Tetragonal TiRuO4 from first principles

The starting structure is that of RuO2 (P4_2/mnm), with 1/2 of the Ru replaced by Ti in one ordered arrangement.

PBE: plane-wave DFT, gave the structure
SevenNet-0: machine-learned potential, relaxed for itself
r2SCAN: meta-GGA DFT, relaxed for itself

Computing times, on virtual CPUs of a shared Intel Xeon (Granite Rapids) server
Method | k-points | One run
PBE | 6×6×5 | 51 s on 1 CPU
r2SCAN | 6×6×5 | 32 s on 1 CPU
SevenNet-0 | n/a | under 1 s on 1 CPU
One run is the wall time to compute the 12-atom cell from scratch, at fixed geometry with those k-points, plus any analysis of its bands, orbitals and charges, which differs between methods.

The density of states is a broadened average over interpolated bands, and can be 20% or more from the value at the Fermi level itself. The k-mesh alone can make changes of about 3% in the density of states, so its trend here is hardly resolved.

The crystal is tetragonal (P-421m). Its primitive cell in fractional coordinates:
a, b, c = 4.665, 4.665, 5.879 Å; α, β, γ = 90°, 90°, 90°
O 0.795 0.295 0.1295
O 0.205 0.705 0.1295
O 0.295 0.205 0.8705
O 0.705 0.795 0.8705
O 0.7969 0.2969 0.6256
O 0.2031 0.7031 0.6256
O 0.2969 0.2031 0.3744
O 0.7031 0.7969 0.3744
Ti 0.5 0 0.6142
Ti 0 0.5 0.3858
Ru 0.5 0 0.117
Ru 0 0.5 0.883

Property | PBE | SevenNet-0 | r2SCAN
Formation energy (eV/atom) | −1.966 | −1.989 | −2.186
Volume per atom (Å³) | 10.66 | 10.92 | 10.43
Bulk modulus (GPa) | 233 | 223 | 258
Density of states within 0.4 eV of E_F (states/eV per atom) | 0.52 | n/a | 0.47
Shear modulus (GPa) | 96 | 68 | 101
Highest phonon at Γ (cm⁻¹) | 701 | 704 | 747

It has no band gap in PBE, and the states at the Fermi level are mainly Ru d and O p.

At 0 K, PBE finds no imaginary vibration at the zone centre.